Relaxed structures: Cu

Biaxial strain was applied to pure Cu in the (110) plane. Positive strain is tensile. The atoms and the rest of the lattice relaxed, so that the only stress is the imposed one.

Cu (Fm-3m), relaxed in r2SCAN+D3(BJ) (our DFT code):
{"group": "Fm-3m", "cell": {"a": 3.547}, "sites": [["Cu", "4a", 0, 0, 0]]}

Cu (Fm-3m), +0.5% biaxial strain in the (110) plane, relaxed in r2SCAN (our DFT code):
{"group": "Immm", "cell": {"a": 2.518, "b": 2.541, "c": 3.593}, "sites": [["Cu", "2a", 0, 0, 0]]}

Cu (Fm-3m), +0.5% biaxial strain in the (110) plane, relaxed in PBEsol (our DFT code):
{"group": "Immm", "cell": {"a": 2.509, "b": 2.532, "c": 3.58}, "sites": [["Cu", "2a", 0, 0, 0]]}

Cu (Fm-3m), +0.5% biaxial strain in the (110) plane, relaxed in LDA (VASP):
{"group": "Immm", "cell": {"a": 2.481, "b": 2.504, "c": 3.541}, "sites": [["Cu", "2a", 0, 0, 0]]}

Cu (Fm-3m), +0.5% biaxial strain in the (110) plane, relaxed in r2SCAN+D3(BJ) (our DFT code):
{"group": "Immm", "cell": {"a": 2.498, "b": 2.52, "c": 3.564}, "sites": [["Cu", "2a", 0, 0, 0]]}

Cu (Fm-3m), +1% biaxial strain in the (110) plane, relaxed in r2SCAN (our DFT code):
{"group": "Immm", "cell": {"a": 2.509, "b": 2.553, "c": 3.611}, "sites": [["Cu", "2a", 0, 0, 0]]}

Cu (Fm-3m), +1% biaxial strain in the (110) plane, relaxed in PBEsol (our DFT code):
{"group": "Immm", "cell": {"a": 2.5, "b": 2.544, "c": 3.598}, "sites": [["Cu", "2a", 0, 0, 0]]}

Cu (Fm-3m), +1% biaxial strain in the (110) plane, relaxed in LDA (VASP):
{"group": "Immm", "cell": {"a": 2.472, "b": 2.516, "c": 3.559}, "sites": [["Cu", "2a", 0, 0, 0]]}

Cu (Fm-3m), +1% biaxial strain in the (110) plane, relaxed in r2SCAN+D3(BJ) (our DFT code):
{"group": "Immm", "cell": {"a": 2.489, "b": 2.533, "c": 3.582}, "sites": [["Cu", "2a", 0, 0, 0]]}

Cu (Fm-3m), +1.5% biaxial strain in the (110) plane, relaxed in r2SCAN (our DFT code):
{"group": "Immm", "cell": {"a": 2.5, "b": 2.566, "c": 3.629}, "sites": [["Cu", "2a", 0, 0, 0]]}

Cu (Fm-3m), +1.5% biaxial strain in the (110) plane, relaxed in PBEsol (our DFT code):
{"group": "Immm", "cell": {"a": 2.491, "b": 2.557, "c": 3.616}, "sites": [["Cu", "2a", 0, 0, 0]]}

Cu (Fm-3m), +1.5% biaxial strain in the (110) plane, relaxed in LDA (VASP):
{"group": "Immm", "cell": {"a": 2.463, "b": 2.529, "c": 3.576}, "sites": [["Cu", "2a", 0, 0, 0]]}

Cu (Fm-3m), +1.5% biaxial strain in the (110) plane, relaxed in r2SCAN+D3(BJ) (our DFT code):
{"group": "Immm", "cell": {"a": 2.481, "b": 2.545, "c": 3.6}, "sites": [["Cu", "2a", 0, 0, 0]]}

Cu (Fm-3m), +1.5% biaxial strain in the (110) plane, other dimensions held, relaxed in r2SCAN (our DFT code):
{"group": "Immm", "cell": {"a": 2.528, "b": 2.566, "c": 3.629}, "sites": [["Cu", "2a", 0, 0, 0]]}

Cu (Fm-3m), +1.5% biaxial strain in the (110) plane, other dimensions held, relaxed in PBEsol (our DFT code):
{"group": "Immm", "cell": {"a": 2.519, "b": 2.557, "c": 3.616}, "sites": [["Cu", "2a", 0, 0, 0]]}

Cu (Fm-3m), +1.5% biaxial strain in the (110) plane, other dimensions held, relaxed in LDA (VASP):
{"group": "Immm", "cell": {"a": 2.491, "b": 2.529, "c": 3.576}, "sites": [["Cu", "2a", 0, 0, 0]]}

Cu (Fm-3m), +1.5% biaxial strain in the (110) plane, other dimensions held, relaxed in r2SCAN+D3(BJ) (our DFT code):
{"group": "Immm", "cell": {"a": 2.508, "b": 2.545, "c": 3.6}, "sites": [["Cu", "2a", 0, 0, 0]]}
